Crystal record: Al2Ti2GeO9 (C2/m)

The starting structure is that of La2Ti2SiO9 (C2/m), with Si replaced by Ge and La replaced by Al.

Structure relaxed by HSE06 in our DFT code. Relaxed separately: the machine-learned potential SevenNet-l3i5 and PBEsol (our DFT code).

Computing times, on virtual CPUs of a shared AMD EPYC server
Method | k-points | One run
HSE06 (our DFT code) | 4×3×4 | 62 s on 4 CPUs
HSE06 (VASP) | 2×2×2 | not given
PBEsol (our DFT code) | 4×3×4 | 50 s on 1 CPU
r2SCAN (our DFT code) | 4×3×4 | 69 s on 1 CPU
TM (VASP) | 4×3×4 | not given
HISS (our DFT code) | 2×2×2 | 90 s on 1 CPU
SevenNet-l3i5 | n/a | 1.4 s on 1 CPU
One run is the wall time to compute the 28-atom cell from scratch, at fixed geometry with those k-points, plus any analysis of its bands, orbitals and charges, which differs between methods. Semilocal runs correct the energies, forces and stresses of HSE06 (VASP) and HISS (our DFT code) for a coarse k-mesh, and a single run's time leaves them out.

data_Al2Ti2GeO9
_symmetry_space_group_name_H-M 'C2/m'
_symmetry_Int_Tables_number 12
_cell_length_a 14.901
_cell_length_b 5.649
_cell_length_c 7.265
_cell_angle_alpha 90
_cell_angle_beta 111.41
_cell_angle_gamma 90
loop_
_atom_site_label
_atom_site_fract_x
_atom_site_fract_y
_atom_site_fract_z
O1 0.1392 0.2547 0.0606
O2 0.1584 0.2292 0.4378
O3 0.2981 0 0.228
O4 0.1843 0 0.7929
O5 0.512 0 0.189
O6 0.0346 0 0.1817
O7 0 0.2366 0.5
Al1 0.1752 0 0.2475
Al2 0.1008 0 0.5495
Ti1 0 0.2495 0
Ti2 0.4031 0 0.5394
Ge1 0.7047 0 0.0219

Ti has 6 O at 1.82 to 2.23 Å; Ge has 4 O at 1.71 to 1.80 Å.

At 0 K, PBEsol finds no imaginary vibration at the zone centre.

Property | Method and value
Formation energy (eV/atom) | HSE06 gives −2.639, SevenNet-l3i5 gives −2.526, PBEsol gives −2.605
Bulk modulus (GPa) | SevenNet-l3i5 gives 119, PBEsol gives 153
Shear modulus (GPa) | SevenNet-l3i5 gives 60, PBEsol gives 71

mBJ in the program VASP has no result, as it failed a test of convergence.